Relaxed structures: ThAg2

Films of ThAg2 with (11-20) faces were cut to different thicknesses. Each has the bulk's composition, and bare surfaces. The in-plane lattice was held at the bulk's, and all atoms relaxed.

The (11-20) surface of ThAg2 (P6/mmm), 4.8 Å film, relaxed in r2SCAN:
6
Lattice="3.3389 0 0 0 8.4378 0 0 0 15.4065" pbc="T T F"
Ag 1.669 1.525 6.159
Ag 1.669 6.913 6.159
Th 0 4.219 7.079
Th 0 0 8.327
Ag 1.669 2.694 9.247
Ag 1.669 5.744 9.247

The (11-20) surface of ThAg2 (P6/mmm), 4.8 Å film, relaxed in PBEsol:
6
Lattice="3.2879 0 0 0 8.3362 0 0 0 15.4065" pbc="T T F"
Ag 1.644 1.514 6.18
Ag 1.644 6.822 6.18
Th 0 4.168 7.1
Th 0 0 8.306
Ag 1.644 2.654 9.226
Ag 1.644 5.682 9.226

The (11-20) surface of ThAg2 (P6/mmm), 7.2 Å film, relaxed in r2SCAN:
9
Lattice="3.3389 0 0 0 8.4378 0 0 0 17.8129" pbc="T T F"
Ag 1.669 1.402 6.425
Ag 1.669 7.036 6.425
Th 0 4.219 6.635
Th 0 0 8.906
Ag 1.669 2.789 8.906
Ag 1.669 5.649 8.906
Th 0 4.219 11.178
Ag 1.669 1.402 11.388
Ag 1.669 7.036 11.388

The (11-20) surface of ThAg2 (P6/mmm), 7.2 Å film, relaxed in PBEsol:
9
Lattice="3.2879 0 0 0 8.3362 0 0 0 17.8129" pbc="T T F"
Ag 1.644 1.388 6.458
Ag 1.644 6.949 6.458
Th 0 4.168 6.665
Th 0 0 8.906
Ag 1.644 2.757 8.906
Ag 1.644 5.579 8.906
Th 0 4.168 11.148
Ag 1.644 1.388 11.355
Ag 1.644 6.949 11.355

The (11-20) surface of ThAg2 (P6/mmm), 12.0 Å film, relaxed in r2SCAN:
15
Lattice="3.3389 0 0 0 8.4378 0 0 0 22.6258" pbc="T T F"
Ag 1.669 1.41 6.42
Ag 1.669 7.028 6.42
Th 0 4.219 6.574
Th 0 0 8.879
Ag 1.669 2.816 8.888
Ag 1.669 5.622 8.888
Ag 1.669 1.397 11.313
Th 0 4.219 11.313
Ag 1.669 7.04 11.313
Th 0 0 13.747
Ag 1.669 2.816 13.738
Ag 1.669 5.622 13.738
Th 0 4.219 16.052
Ag 1.669 1.41 16.206
Ag 1.669 7.028 16.206

The (11-20) surface of ThAg2 (P6/mmm), 12.0 Å film, relaxed in PBEsol:
15
Lattice="3.2879 0 0 0 8.3362 0 0 0 22.6258" pbc="T T F"
Ag 1.644 1.396 6.468
Ag 1.644 6.941 6.468
Th 0 4.168 6.655
Th 0 0 8.899
Ag 1.644 2.777 8.919
Ag 1.644 5.559 8.919
Ag 1.644 1.378 11.313
Th 0 4.168 11.313
Ag 1.644 6.958 11.313
Th 0 0 13.727
Ag 1.644 2.777 13.707
Ag 1.644 5.559 13.707
Th 0 4.168 15.971
Ag 1.644 1.396 16.158
Ag 1.644 6.941 16.158
